Trigonal Pt5SSe5Te4 from first principles

The starting structure is that of PtSe2 (P-3m1), with 2/5 of the Se replaced by Te and 1/10 of the Se replaced by S in one ordered arrangement.

The geometry is from PBE+D3(BJ) (VASP, 450 eV cutoff) under symmetry constraints.

Computing times, on virtual CPUs of a shared server
Method | k-points | One run
PBE+D3(BJ) (VASP) | 10×10×2 | 3.3 min on 8 CPUs
One run is the wall time to compute the 15-atom cell from scratch, at fixed geometry with those k-points, plus any analysis of its bands, orbitals and charges, which differs between methods.

The density of states is a broadened average over interpolated bands, and can be 20% or more from the value at the Fermi level itself. The formation energy's elemental references include the S8 molecule. The k-mesh alone can make changes of about 3% in the density of states, so its trend here is hardly resolved.

The crystal is trigonal (P3m1). Its primitive cell in fractional coordinates:
a, b, c = 3.876, 3.876, 24.35 Å; α, β, γ = 90°, 90°, 120°
S 0.3333 0.6667 0.457
Se 0.6667 0.3333 0.1388
Se 0.3333 0.6667 0.0509
Se 0.6667 0.3333 0.7446
Se 0.3333 0.6667 0.6553
Se 0.6667 0.3333 0.9499
Te 0.6667 0.3333 0.3527
Te 0.3333 0.6667 0.2491
Te 0.6667 0.3333 0.5457
Te 0.3333 0.6667 0.8542
Pt 0 0 0
Pt 0 0 0.1916
Pt 0 0 0.41
Pt 0 0 0.6033
Pt 0 0 0.7968

Property | PBE+D3(BJ)
Formation energy (eV/atom) | −0.366
Volume per atom (Å³) | 21.12
Density of states within 0.4 eV of E_F (states/eV per atom) | 0.33

It has no band gap in PBE+D3(BJ), and the states at the Fermi level are mainly Pt d and Se p.